Monoclinic Sc8SnSiGe2S4 from first principles

Sc8SnSiGe2S4 was derived from Sc2GeS (R-3m) by making a 1 + 1 superlattice of Ge and Sn (11-20) planes ({110} on the underlying cubic axes), then replacing 50% of the Sn by Si in an ordered pattern.

PBEsol: plane-wave DFT (VASP), gave the structure
MACE-MPA-0: machine-learned potential, relaxed for itself
r2SCAN: meta-GGA DFT (VASP), relaxed for itself

Computing times, on virtual CPUs of a shared AMD EPYC server
Method | k-points | One run
PBEsol (VASP) | 6×6×5 | 4.5 min on 12 CPUs
r2SCAN (VASP) | 6×6×5 | 5 min on 16 CPUs
TM (VASP) | 6×6×5 | 57 min on 12 CPUs
HSE06 (VASP) | 3×3×3 | 49 min on 16 CPUs
HSE12 (VASP) | 3×3×3 | 49 min on 16 CPUs
MACE-MPA-0 | n/a | under 1 s on 1 CPU
One run is the wall time to compute the 16-atom cell from scratch, at fixed geometry with those k-points, plus any analysis of its bands, orbitals and charges, which differs between methods.

The formation energy's elemental references include the S8 molecule. The density of states is a broadened average over interpolated bands, and can be 20% or more from the value at the Fermi level itself.

Monoclinic, C2/m (No. 12), with a = 12.886 Å, b = 7.437 Å, c = 7.683 Å, β = 124.0°
S 2c (0, 0, 1/2), 2d (0, 1/2, 1/2), 4f (1/4, 1/4, 1/2)
Sc 4i (0.2401, 0, 0.734), 4i (0.2503, 0, 0.253), 8j (0.0029, 0.242, 0.265)
Si 2a (0, 0, 0)
Sn 2b (0, 1/2, 0)
Ge 4e (1/4, 1/4, 0)

Property | Method and value
Formation energy (eV/atom) | PBEsol gives −1.341, MACE-MPA-0 gives −1.267, r2SCAN gives −1.443
Volume per atom (Å³) | PBEsol gives 19.08, MACE-MPA-0 gives 19.64, r2SCAN gives 19.97
Bulk modulus (GPa) | MACE-MPA-0 gives 74
Density of states within 0.4 eV of E_F (states/eV per atom) | PBEsol gives 0.41, r2SCAN gives 0.30

It has no band gap in PBEsol, and the states at the Fermi level are mainly Sc d.

At 0 K, MACE-MPA-0 finds no imaginary vibration at the zone centre. Its PBEsol energy of mixing from Sc4SnGeS2 and Sc4SiGeS2 in the P2/m structure is +9 meV/atom.